Crystal record: CsRb4Cl5 (Immm)

CsRb4Cl5 was derived from CsRb4I5 (Immm) by replacing I by Cl.

The geometry is from HSE06 (our DFT code, 420 eV cutoff) under symmetry constraints. Values from r2SCAN (our DFT code) and the machine-learned potential PET-OMAD-S follow a separate relaxation.

Computing times, on virtual CPUs of a shared AMD EPYC server
Method | k-points | One run
HSE06 (our DFT code) | 5×5×5 | 42 s on 6 CPUs
r2SCAN (our DFT code) | 5×5×5 | 89 s on 1 CPU
r2SCAN+D3(BJ)-ATM (our DFT code) | 5×5×5 | 92 s on 1 CPU
TASK (VASP) | 5×5×5 | not given
HSE12s (our DFT code) | 3×3×3 | 41 s on 2 CPUs
PET-OMAD-S | n/a | under 1 s on 1 CPU
One run is the wall time to compute the 10-atom cell from scratch, at fixed geometry with those k-points, plus any analysis of its bands, orbitals and charges, which differs between methods. Semilocal runs correct the energies, forces and stresses of HSE12s (our DFT code) for a coarse k-mesh, and a single run's time leaves them out.

The crystal is orthorhombic (Immm). Its primitive cell in extended XYZ format, in Å:
10
Lattice="-4.7564 0 0 0 6.7545 0 2.3782 -3.3772 -11.9215" pbc="T T T"
Rb -2.378 3.377 -7.091
Rb 0 0 -4.831
Rb -2.378 3.377 -2.419
Rb 0 0 -9.502
Cl 0 3.377 0
Cl 0 3.377 -9.389
Cl -2.378 0 -2.533
Cl 0 3.377 -4.745
Cl -2.378 0 -7.177
Cs 0 0 0

Cs has 6 Cl at 3.38 to 3.47 Å; Rb has 6 Cl at 3.31 to 3.39 Å.

Property | Method and value
Band gap (eV) | HSE06 gives 6.09, r2SCAN gives 5.46
Formation energy (eV/atom) | HSE06 gives −2.074, r2SCAN gives −2.229, PET-OMAD-S gives −1.978
Volume per atom (Å³) | HSE06 gives 38.30, r2SCAN gives 37.58, PET-OMAD-S gives 36.24
Bulk modulus (GPa) | PET-OMAD-S gives 16
Harmonic-mean electron mass (m_e) | r2SCAN gives 0.432
Shear modulus (GPa) | PET-OMAD-S gives 8

In HSE06 the gap is nearly direct. TASK in the program VASP disagrees on the band gap, giving 8.27 eV.

At 0 K, HSE06 finds no imaginary vibration at the zone centre.